Crystal record: Li3PSe3S (Cm)

This crystal was derived from Li3PS4 (I-42m) by replacing 75% of the S by Se in an ordered pattern.

GPAW relaxed the cell in PBE, with GPAW's PBE PAW data sets, plane waves to 400 eV, Gaussian smearing of 0.02 eV. A copy was also relaxed with the machine-learned potential PET-OMat-S+D3(BJ).

Computing times, on virtual CPUs of a shared server
Method | k-points | One run
PBE (GPAW) | 6×6×6 | 64 s on 2 CPUs
PET-OMat-S+D3(BJ) | n/a | under 1 s on 1 CPU
One run is the wall time to compute the 8-atom cell from scratch, at fixed geometry with those k-points, plus any analysis of its bands, orbitals and charges, which differs between methods.

The formation energy's elemental references include orthorhombic P and the S8 molecule.

The crystal is monoclinic (Cm). Its primitive cell in fractional coordinates:
a, b, c = 6.633, 6.733, 6.693 Å; α, β, γ = 128.12°, 127.71°, 76.66°
Li 0.4988 0.4887 0
Li 0.7468 0.2376 0.4732
Li 0.2735 0.7643 0.5268
P 0.9895 0.0053 0
S 0.6694 0.1037 0
Se 0.0776 0.663 0
Se 0.3417 0.3382 0.4391
Se 0.9026 0.8991 0.5609

Li has 1 S at 2.41 to 2.58 and 3 Se at 2.52 to 2.77 Å; P has 1 S at 2.07 and 3 Se at 2.24 Å.

At 0 K, PET-OMat-S+D3(BJ) finds no imaginary vibration in a supercell of 64 atoms.

Property | PBE | PET-OMat-S+D3(BJ)
Band gap (eV) | 2.00 | n/a
Formation energy (eV/atom) | −0.809 | −0.836
Volume per atom (Å³) | 22.60 | 20.94
Bulk modulus (GPa) | n/a | 33
Harmonic-mean hole mass (m_e) | 1.11 | n/a

In PBE the gap is direct; the valence edge is mainly Se p; the conduction edge is mainly Se p and P s.